Relaxed structures: V5O12

The amount of Ti in V5O12 was varied, by putting it in place of one V atom (site 5 of 5) in cells of 34 and 17 atoms. In each cell the atoms and the lattice relaxed.

V5O12 (P1), spin-polarized, relaxed in r2SCAN:
17
Lattice="4.8734 0.0394 0.0046 -0.1296 5.2395 -0.0297 -0.0083 -0.8664 7.2853" pbc="T T T"
V 4.727 5.256 -0.003
O 3.197 4.487 0.281
O 4.354 1.736 0.354
O 0.898 -0.068 1.467
O 1.484 2.663 1.779
V 0.047 1.97 2.129
V 2.491 4.46 2.137
O 3.311 0.635 2.546
O 3.938 3.298 2.504
O 1.788 4.138 3.938
O 0.449 1.437 3.963
O 3.233 2.274 5.32
O 3.929 -0.321 5.505
V 4.652 1.484 5.501
V 2.2 4.067 5.522
O 1.415 0.115 6.234
O 0.708 2.945 6.264

Ti substituting for V (site 5 of 5) in V5O12 (P1), 10% Ti, spin-polarized, relaxed in r2SCAN:
34
Lattice="-4.7434 -5.2877 0.0262 4.9794 -5.1876 0.0671 -0.104 4.3484 7.3367" pbc="T T T"
V -4.568 -5.15 0.035
V 0.076 -5.289 0.06
O 3.43 -5.958 0.435
O -0.407 -3.563 0.419
O -0.334 -8.812 0.54
O -1.361 -6.089 0.454
O -3.796 -5.319 1.539
O 1.05 -5.309 1.519
O 1.606 -2.533 1.774
O -3.281 -2.622 1.871
V 2.789 -6.016 2.032
V 0.209 -3.266 2.185
V 0.288 -8.53 2.345
V -2.111 -6.068 2.293
O -0.834 -1.985 2.542
O -1.423 -4.649 2.631
O 3.393 -4.646 2.646
O -0.704 -7.25 2.705
O 0.661 -3.813 3.901
O -2.95 -1.176 3.979
O 1.867 -1.087 4.024
O 0.401 1.402 4.053
O -1.55 -2.961 5.366
Ti 0.059 -3.869 5.534
O 3.32 -2.952 5.499
V -2.446 -1.468 5.476
O -0.847 -5.627 5.62
V 2.315 -1.124 5.605
O -0.988 -0.38 5.637
V -0.249 1.433 5.613
O -4.034 -2.362 6.346
O 1.403 0.144 6.303
O 1.497 -5.151 6.404
O 0.864 -2.262 6.385

Ti substituting for V (site 5 of 5) in V5O12 (P1), 10% Ti, spin-polarized, relaxed in PBEsol:
34
Lattice="-4.7855 -5.3314 -0.0037 4.9288 -5.1452 0.0354 -0.0669 4.3915 7.2758" pbc="T T T"
V -4.707 -5.298 0.02
V 0.017 -5.281 0.022
O 3.362 -5.902 0.338
O -0.385 -8.795 0.443
O -1.438 -6.066 0.448
O -0.444 -3.548 0.378
O -3.851 -5.367 1.516
O 1.006 -5.259 1.489
O 1.593 -2.51 1.73
O -3.297 -2.638 1.798
V 2.715 -5.973 2.07
V 0.215 -3.278 2.134
V 0.223 -8.519 2.207
V -2.184 -6.058 2.251
O -0.849 -1.98 2.456
O -0.784 -7.228 2.583
O -1.484 -4.648 2.594
O 3.358 -4.577 2.572
O 0.619 -3.788 3.857
O -2.917 -1.181 3.877
O 1.896 -1.072 3.964
O 0.412 1.421 3.985
O -1.559 -2.927 5.362
O 3.294 -2.883 5.423
V -2.459 -1.451 5.424
O -0.91 -5.587 5.504
Ti 0.083 -3.853 5.525
V -0.227 1.434 5.549
V 2.339 -1.082 5.579
O -0.997 -0.348 5.559
O 1.386 0.197 6.221
O 1.423 -5.148 6.273
O -4.056 -2.357 6.254
O 0.841 -2.207 6.322

Ti substituting for V (site 5 of 5) in V5O12 (P1), 20% Ti, spin-polarized, relaxed in r2SCAN:
17
Lattice="4.8564 0.0472 0.0302 -0.1212 5.269 -0.0563 0.0289 -0.9077 7.4447" pbc="T T T"
V 0.18 0.127 0.004
O 3.253 4.483 0.417
O 4.289 1.698 0.494
O 0.982 -0.046 1.515
O 1.463 2.71 1.798
V 2.606 4.46 1.993
V 0.089 1.962 2.271
O 3.303 0.582 2.635
O 3.898 3.288 2.639
O 0.487 1.411 3.945
O 1.766 4.148 3.966
O 3.132 2.352 5.423
V 2.271 3.903 5.474
Ti 4.691 1.45 5.629
O 3.818 -0.329 5.705
O 1.352 0.092 6.4
O 0.712 2.989 6.371

Ti substituting for V (site 5 of 5) in V5O12 (P1), 20% Ti, spin-polarized, relaxed in PBEsol:
17
Lattice="4.851 0.0591 0.0369 -0.1082 5.2538 -0.0432 0.0368 -0.8866 7.4231" pbc="T T T"
V 0.156 0.107 0.012
O 3.26 4.49 0.426
O 4.295 1.718 0.496
O 0.979 -0.04 1.521
O 1.477 2.714 1.801
V 2.611 4.459 2.02
V 0.102 1.947 2.258
O 3.308 0.609 2.623
O 3.906 3.294 2.628
O 0.487 1.408 3.937
O 1.803 4.153 3.953
O 3.151 2.372 5.446
V 2.284 3.915 5.48
Ti 4.712 1.457 5.637
O 3.811 -0.298 5.701
O 1.345 0.108 6.369
O 0.724 3.003 6.362
